Relaxed structures: Co4Pt3Pd

The amount of Ni in Co4Pt3Pd was varied, by putting it in place of one Pt atom (next to 8 Co, 2 Pd and 2 Pt) in cells of 32 and 16 atoms. In each cell the atoms and the lattice relaxed.

Ni substituting for Pt (next to 8 Co, 2 Pd and 2 Pt) in Co4Pt3Pd (Cmmm), 8.33% Ni, spin-polarized, relaxed in PBEsol (VASP):
{"group": "C2/m", "cell": {"a": 10.567, "b": 10.546, "c": 7.769, "beta": 109.91}, "sites": [["Co", "8j", 0.0579, 0.1221, 0.7525], ["Co", "8j", 0.0599, 0.3752, 0.7509], ["Co", "8j", 0.1819, 0.122, 0.2477], ["Co", "8j", 0.1842, 0.3751, 0.2489], ["Ni", "2a", 0, 0, 0], ["Pd", "4e", 0.25, 0.25, 0], ["Pd", "4i", 0.2452, 0, 0.9999], ["Pt", "2b", 0, 0.5, 0], ["Pt", "4g", 0, 0.2446, 0], ["Pt", "4i", 0.126, 0.5, 0.5041], ["Pt", "4i", 0.1263, 0, 0.5052], ["Pt", "8j", 0.1262, 0.25, 0.505]]}

Ni substituting for Pt (next to 8 Co, 2 Pd and 2 Pt) in Co4Pt3Pd (Cmmm), 16.7% Ni, spin-polarized, relaxed in PBEsol (VASP):
{"group": "Cmmm", "cell": {"a": 5.276, "b": 14.523, "c": 5.256}, "sites": [["Co", "16r", 0.2368, 0.1232, 0.243], ["Ni", "2a", 0, 0, 0], ["Pd", "2b", 0, 0.5, 0], ["Pd", "2c", 0, 0.5, 0.5], ["Pt", "2d", 0, 0, 0.5], ["Pt", "4i", 0, 0.2535, 0], ["Pt", "4j", 0, 0.254, 0.5]]}
